Relaxed structures: Co2Pd2Ni3

In Co2Pd2Ni3, every Pd atom was replaced by Cu, Zn or Ru. Each began in the structure of Co2Pd2Ni3, and the atoms and the lattice relaxed within its symmetry.

Co2Cu2Ni3 (R3m), spin-polarized, relaxed in PBEsol (VASP):
{"group": "R3m", "cell": {"a": 2.461, "c": 42.572}, "sites": [["Co", "3a", 0, 0, 0.1446], ["Co", "3a", 0, 0, 0.5717], ["Cu", "3a", 0, 0, 0.4292], ["Cu", "3a", 0, 0, 0.7133], ["Ni", "3a", 0, 0, 0.2848], ["Ni", "3a", 0, 0, 0.8579], ["Ni", "3a", 0, 0, 0.9985]]}

Co2Cu2Ni3 (R3m), held on the lattice of Co2Pd2Ni3, spin-polarized, relaxed in PBEsol (VASP):
{"group": "R3m", "cell": {"a": 2.566, "c": 43.374}, "sites": [["Co", "3a", 0, 0, 0.4282], ["Co", "3a", 0, 0, 0.8549], ["Cu", "3a", 0, 0, 0.287], ["Cu", "3a", 0, 0, 0.5706], ["Ni", "3a", 0, 0, 0.0019], ["Ni", "3a", 0, 0, 0.1419], ["Ni", "3a", 0, 0, 0.7155]]}
